Crystal record: Y2BiSb3O8Br2 (I4mm)

This crystal was built from YBi2O4Br (P4/mmm) by replacing 75% of the Bi by Sb in an ordered pattern.

Method
Structure relaxed by PBEsol in a DFT program. Relaxed separately: the machine-learned potential MACE-MPA-0+D3(BJ) and r2SCAN.

Computing times, on virtual CPUs of a shared Intel Xeon (Granite Rapids) server
Method | k-points | One run
PBEsol | 5×5×5 | 2 min on 1 CPU
r2SCAN | 5×5×5 | 83 s on 1 CPU
MACE-MPA-0+D3(BJ) | n/a | under 1 s on 1 CPU
One run is the wall time to compute the 16-atom cell from scratch, at fixed geometry with those k-points, plus any analysis of its bands, orbitals and charges, which differs between methods.

Spin-orbit coupling is left out of the properties listed below, though the crystal holds Bi. The formation energy's elemental references include the Br2 molecule.

Structure
data_Y2BiSb3O8Br2
_symmetry_space_group_name_H-M 'I4mm'
_symmetry_Int_Tables_number 107
_cell_length_a 5.371
_cell_length_b 5.371
_cell_length_c 17.905
_cell_angle_alpha 90
_cell_angle_beta 90
_cell_angle_gamma 90
loop_
_atom_site_label
_atom_site_fract_x
_atom_site_fract_y
_atom_site_fract_z
O1 0.25 0.25 0.078
O2 0.2542 0.2542 0.4236
Br1 0 0.5 0.2516
Y1 0 0.5 0.4988
Sb1 0 0 0.6356
Sb2 0 0 0.1341
Sb3 0 0 0.8663
Bi1 0 0 0.3569

Properties
Property | PBEsol | MACE-MPA-0+D3(BJ) | r2SCAN
Band gap (eV) | 0.67 | n/a | 1.18
Formation energy (eV/atom) | −2.084 | −2.258 | −2.186
Volume per atom (Å³) | 16.14 | 16.22 | 16.61
Bulk modulus (GPa) | n/a | 90 | n/a
Harmonic-mean electron mass (m_e) | 0.239 | n/a | 0.272
Harmonic-mean hole mass (m_e) | 0.82 | n/a | 0.96

In PBEsol the gap is indirect; the valence edge is mainly O p, Br p and Sb s; the conduction edge is mainly Sb p and Bi p.

Stability
At 0 K, PBEsol finds no imaginary vibration at the zone centre. Its PBEsol energy of mixing from YBi2O4Br and YSb2O4Br in the P4/mmm structure is −7 meV/atom.